Relaxed structures: Sc5TiAs6

Films of Sc5TiAs6 with (010) faces were cut to different thicknesses. Each has the bulk's composition, and bare surfaces. Indices refer to the conventional cell of the ordered crystal (C2/m). On the cubic axes of the simpler crystal in which Sc and Ti aren't told apart, (010) is of the type {110}. The in-plane lattice was held at the bulk's, and all atoms relaxed.

The (010) surface of Sc5TiAs6 (C2/m), 5.7 Å film, relaxed in r2SCAN:
12
Lattice="6.6346 0.0006 0 -2.2156 6.2537 0 0 0 16.8547" pbc="T T F"
As 4.382 1.507 6.441
As 0.037 4.747 6.441
Sc 0 0 6.662
Sc 2.21 3.127 6.662
Ti 3.317 0 8.427
As 1.159 1.525 8.427
Sc -1.108 3.127 8.427
As 3.26 4.729 8.427
Sc 0 0 10.192
Sc 2.21 3.127 10.192
As 4.382 1.507 10.413
As 0.037 4.747 10.413

The (010) surface of Sc5TiAs6 (C2/m), 5.7 Å film, relaxed in PBEsol:
12
Lattice="6.5603 -0.0001 0 -2.1914 6.1824 0 0 0 16.8547" pbc="T T F"
As 4.328 1.482 6.441
As 0.041 4.7 6.441
Sc 0 0 6.67
Sc 2.184 3.091 6.67
Ti 3.28 0 8.427
As 1.142 1.511 8.427
Sc -1.096 3.091 8.427
As 3.227 4.672 8.427
Sc 0 0 10.184
Sc 2.184 3.091 10.184
As 4.328 1.482 10.414
As 0.041 4.7 10.414

The (010) surface of Sc5TiAs6 (C2/m), 11.4 Å film, relaxed in r2SCAN:
24
Lattice="6.635 0.0007 0 -2.2156 6.2533 0 0 0 22.5336" pbc="T T F"
As 4.381 1.504 6.394
As 0.039 4.75 6.394
Sc 0 0 6.707
Sc 2.21 3.127 6.712
Ti 3.317 0 8.269
Sc -1.108 3.127 8.302
As 1.152 1.525 8.436
As 3.267 4.729 8.436
As 4.405 1.538 10.228
As 0.014 4.716 10.228
Sc 0 0 10.414
Sc 2.21 3.127 10.393
Sc 3.317 0 12.14
Sc -1.108 3.127 12.12
As 1.122 1.589 12.306
As 3.297 4.665 12.306
As 4.375 1.602 14.098
As 0.045 4.652 14.098
Sc 0 0 14.232
Ti 2.21 3.127 14.265
Sc 3.317 0 15.821
Sc -1.108 3.127 15.827
As 1.146 1.623 16.14
As 3.273 4.631 16.14

The (010) surface of Sc5TiAs6 (C2/m), 11.4 Å film, relaxed in PBEsol:
24
Lattice="6.5603 -0.0001 0 -2.1914 6.1824 0 0 0 22.5336" pbc="T T F"
As 4.326 1.479 6.431
As 0.043 4.704 6.431
Sc 0 0 6.747
Sc 2.184 3.091 6.754
Ti 3.28 0 8.338
Sc -1.096 3.091 8.335
As 1.135 1.509 8.481
As 3.234 4.673 8.481
As 4.355 1.52 10.231
As 0.014 4.662 10.231
Sc 0 0 10.423
Sc 2.184 3.091 10.398
Sc 3.28 0 12.136
Sc -1.096 3.091 12.11
As 1.11 1.571 12.303
As 3.259 4.611 12.303
As 4.329 1.582 14.053
As 0.039 4.6 14.053
Sc 0 0 14.199
Ti 2.184 3.091 14.196
Sc 3.28 0 15.78
Sc -1.096 3.091 15.787
As 1.139 1.613 16.102
As 3.23 4.57 16.102

The (010) surface of Sc5TiAs6 (C2/m), 17.0 Å film, relaxed in r2SCAN:
36
Lattice="6.635 0.0007 0 -2.2156 6.2533 0 0 0 28.2124" pbc="T T F"
As 4.383 1.506 6.366
As 0.037 4.748 6.366
Sc 0 0 6.666
Sc 2.21 3.127 6.672
Ti 3.317 0 8.238
Sc -1.108 3.127 8.287
As 1.153 1.524 8.397
As 3.267 4.73 8.397
As 4.402 1.533 10.211
As 0.017 4.721 10.211
Sc 2.21 3.127 10.343
Sc 0 0 10.371
Sc 3.317 0 12.183
As 1.125 1.595 12.246
Sc -1.108 3.127 12.157
As 3.294 4.659 12.246
Sc 0 0 14.106
As 4.381 1.606 14.106
Ti 2.21 3.127 14.106
As 0.039 4.648 14.106
Sc 3.317 0 16.029
As 1.125 1.595 15.966
As 3.294 4.659 15.966
Sc -1.108 3.127 16.056
Sc 0 0 17.842
Sc 2.21 3.127 17.87
As 4.402 1.533 18.001
As 0.017 4.721 18.001
As 1.153 1.524 19.815
As 3.267 4.73 19.815
Sc -1.108 3.127 19.926
Ti 3.317 0 19.975
Sc 0 0 21.546
Sc 2.21 3.127 21.541
As 4.383 1.506 21.846
As 0.037 4.748 21.846

The (010) surface of Sc5TiAs6 (C2/m), 17.0 Å film, relaxed in PBEsol:
36
Lattice="6.5603 -0.0001 0 -2.1914 6.1824 0 0 0 28.2124" pbc="T T F"
As 4.328 1.481 6.438
As 0.041 4.701 6.438
Sc 0 0 6.739
Sc 2.184 3.091 6.747
Ti 3.28 0 8.335
Sc -1.096 3.091 8.352
As 1.135 1.508 8.473
As 3.234 4.675 8.473
As 4.351 1.514 10.252
As 0.018 4.668 10.252
Sc 0 0 10.414
Sc 2.184 3.091 10.38
Sc 3.28 0 12.209
Sc -1.096 3.091 12.174
As 1.114 1.577 12.269
As 3.255 4.605 12.269
Sc 0 0 14.106
As 4.336 1.588 14.106
Ti 2.184 3.091 14.106
As 0.033 4.594 14.106
As 1.114 1.577 15.943
As 3.255 4.605 15.943
Sc 3.28 0 16.003
Sc -1.096 3.091 16.039
Sc 0 0 17.798
Sc 2.184 3.091 17.832
As 4.351 1.514 17.96
As 0.018 4.668 17.96
As 1.135 1.508 19.739
As 3.234 4.675 19.739
Ti 3.28 0 19.877
Sc -1.096 3.091 19.86
Sc 0 0 21.473
Sc 2.184 3.091 21.466
As 4.328 1.481 21.774
As 0.041 4.701 21.774
